Relaxed structures: Hf2TiO6

Hydrostatic pressure was applied to Hf2TiO6. The atoms and the lattice relaxed at each pressure.

Hf2TiO6 (I4/mmm), at 4 GPa, relaxed in PBEsol (VASP):
{"group": "I4/mmm", "cell": {"a": 3.483, "c": 14.774}, "sites": [["Hf", "4e", 0, 0, 0.1648], ["O", "4d", 0, 0.5, 0.25], ["O", "8g", 0, 0.5, 0.0801], ["Ti", "2b", 0, 0, 0.5]]}

Hf2TiO6 (I4/mmm), at 8 GPa, relaxed in PBEsol (VASP):
{"group": "I4/mmm", "cell": {"a": 3.467, "c": 14.709}, "sites": [["Hf", "4e", 0, 0, 0.1648], ["O", "4d", 0, 0.5, 0.25], ["O", "8g", 0, 0.5, 0.08], ["Ti", "2b", 0, 0, 0.5]]}

Hf2TiO6 (I4/mmm), at 12 GPa, relaxed in PBEsol (VASP):
{"group": "I4/mmm", "cell": {"a": 3.452, "c": 14.647}, "sites": [["Hf", "4e", 0, 0, 0.1647], ["O", "4d", 0, 0.5, 0.25], ["O", "8g", 0, 0.5, 0.0799], ["Ti", "2b", 0, 0, 0.5]]}
